Relaxed structures: SiSn

Films of SiSn with (10-10) faces were cut to different thicknesses. Hydrogen caps every broken bond. The in-plane lattice was held at the bulk's, and all atoms relaxed.

SiSn (P63mc), relaxed in r2SCAN+D3(BJ):
{"group": "P6_3mc", "cell": {"a": 4.221, "c": 6.965}, "sites": [["Si", "2b", "1/3", "2/3", 0.375], ["Sn", "2b", "1/3", "2/3", 0.001]]}

The (10-10) surface of SiSn (P63mc), 3.7 Å film, hydrogen-capped, relaxed in r2SCAN:
8
Lattice="4.2392 0 0 0 6.9934 0 0 0 17.515" pbc="T T F"
H 2.12 0.545 6.551
H 2.12 3.899 6.784
Si 2.12 4.393 8.192
Sn 2.12 6.979 8.177
Si 0 0.896 9.324
Sn 0 3.482 9.339
H 0 0.402 10.732
H 0 4.042 10.964

The (10-10) surface of SiSn (P63mc), 3.7 Å film, hydrogen-capped, relaxed in PBEsol:
8
Lattice="4.2243 0 0 0 6.9612 0 0 0 17.515" pbc="T T F"
H 2.112 0.556 6.545
H 2.112 3.867 6.773
Si 2.112 4.371 8.191
Sn 2.112 6.949 8.175
Si 0 0.89 9.324
Sn 0 3.469 9.34
H 0 0.386 10.742
H 0 4.037 10.97

The (10-10) surface of SiSn (P63mc), 7.3 Å film, hydrogen-capped, relaxed in r2SCAN:
12
Lattice="4.2392 0 0 0 6.9934 0 0 0 21.1749" pbc="T T F"
H 2.12 0.548 6.551
H 2.12 3.9 6.774
Si 2.12 4.384 8.187
Sn 2.12 6.982 8.181
Si 0 0.88 9.373
Sn 0 3.486 9.368
Si 0 4.376 11.802
Sn 0 6.982 11.807
Si 2.12 0.888 12.988
Sn 2.12 3.485 12.995
H 2.12 0.404 14.401
H 2.12 4.045 14.625

The (10-10) surface of SiSn (P63mc), 7.3 Å film, hydrogen-capped, relaxed in PBEsol:
12
Lattice="4.2243 0 0 0 6.9612 0 0 0 21.1749" pbc="T T F"
H 2.112 0.558 6.549
H 2.112 3.868 6.771
Si 2.112 4.363 8.194
Sn 2.112 6.952 8.184
Si 0 0.874 9.376
Sn 0 3.471 9.374
Si 0 4.355 11.799
Sn 0 6.952 11.801
Si 2.112 0.883 12.981
Sn 2.112 3.471 12.991
H 2.112 0.387 14.404
H 2.112 4.039 14.626

The (10-10) surface of SiSn (P63mc), 11.0 Å film, hydrogen-capped, relaxed in r2SCAN:
16
Lattice="4.2392 0 0 0 6.9934 0 0 0 24.8348" pbc="T T F"
H 2.12 0.546 6.544
H 2.12 3.9 6.771
Si 2.12 4.385 8.184
Sn 2.12 6.981 8.176
Si 0 0.88 9.368
Sn 0 3.486 9.366
Si 0 4.371 11.805
Sn 0 6.988 11.808
Si 2.12 0.875 13.03
Sn 2.12 3.491 13.027
Si 2.12 4.377 15.468
Sn 2.12 6.982 15.469
Si 0 0.888 16.651
Sn 0 3.485 16.659
H 0 0.403 18.064
H 0 4.043 18.291

The (10-10) surface of SiSn (P63mc), 11.0 Å film, hydrogen-capped, relaxed in PBEsol:
16
Lattice="4.2243 0 0 0 6.9612 0 0 0 24.8348" pbc="T T F"
H 2.112 0.556 6.55
H 2.112 3.868 6.773
Si 2.112 4.363 8.197
Sn 2.112 6.952 8.186
Si 0 0.875 9.377
Sn 0 3.471 9.378
Si 0 4.35 11.808
Sn 0 6.956 11.809
Si 2.112 0.87 13.027
Sn 2.112 3.476 13.026
Si 2.112 4.355 15.458
Sn 2.112 6.952 15.457
Si 0 0.883 16.638
Sn 0 3.471 16.649
H 0 0.387 18.062
H 0 4.037 18.285

The (10-10) surface of SiSn (P63mc), 11.0 Å film, hydrogen-capped, relaxed in r2SCAN+D3(BJ):
16
Lattice="4.2219 0 0 0 6.9622 0 0 0 24.8348" pbc="T T F"
H 2.111 0.56 6.554
H 2.111 3.869 6.777
Si 2.111 4.362 8.187
Sn 2.111 6.953 8.181
Si 0 0.875 9.377
Sn 0 3.471 9.375
Si 0 4.351 11.806
Sn 0 6.956 11.81
Si 2.111 0.87 13.029
Sn 2.111 3.475 13.025
Si 2.111 4.356 15.458
Sn 2.111 6.952 15.46
Si 0 0.881 16.648
Sn 0 3.471 16.655
H 0 0.388 18.058
H 0 4.041 18.281
